Relaxed structures: CaRuCuSi2

The Cu and Ru atoms of CaRuCuSi2 were arranged in different patterns on the sites that they share. All patterns used one cell of 15 atoms with 6 of these sites, and the atoms and the lattice relaxed.

CaRuCuSi2 (F222), I-4m2 order, relaxed in r2SCAN:
{"group": "F222", "cell": {"a": 5.676, "b": 5.677, "c": 10.12}, "sites": [["Ca", "4a", 0, 0, 0], ["Cu", "4d", 0.25, 0.25, 0.75], ["Ru", "4c", 0.25, 0.25, 0.25], ["Si", "8g", 0, 0, 0.3765]]}

CaRuCuSi2 (F222), I-4m2 order, relaxed in PBEsol:
{"group": "F222", "cell": {"a": 5.627, "b": 5.628, "c": 10.106}, "sites": [["Ca", "4a", 0, 0, 0], ["Cu", "4d", 0.25, 0.25, 0.75], ["Ru", "4c", 0.25, 0.25, 0.25], ["Si", "8g", 0, 0, 0.3777]]}

CaRuCuSi2 (F222), F222 order, relaxed in PBEsol:
{"group": "F222", "cell": {"a": 5.58, "b": 9.932, "c": 17.461}, "sites": [["Ca", "4b", 0, 0, 0.5], ["Ca", "8g", 0, 0, 0.1679], ["Cu", "4c", 0.25, 0.25, 0.25], ["Cu", "8h", 0.25, 0.25, 0.0807], ["Ru", "4d", 0.25, 0.25, 0.75], ["Ru", "8h", 0.25, 0.25, 0.5822], ["Si", "8f", 0, 0.1229, 0], ["Si", "16k", 0.0071, 0.1249, 0.6659]]}

CaRuCuSi2 (C2), relaxed in PBEsol:
{"group": "C2", "cell": {"a": 5.789, "b": 16.934, "c": 5.733, "beta": 120.25}, "sites": [["Ca", "2a", 0, 0.0006, 0], ["Ca", "2a", 0, 0.3334, 0], ["Ca", "2a", 0, 0.666, 0], ["Cu", "2b", 0, 0.0835, 0.5], ["Cu", "2b", 0, 0.2497, 0.5], ["Cu", "2b", 0, 0.5838, 0.5], ["Ru", "2b", 0, 0.4174, 0.5], ["Ru", "2b", 0, 0.747, 0.5], ["Ru", "2b", 0, 0.9181, 0.5], ["Si", "4c", 0.1225, 0.8349, 0.2555], ["Si", "4c", 0.1246, 0.4983, 0.2503], ["Si", "4c", 0.1251, 0.167, 0.244]]}
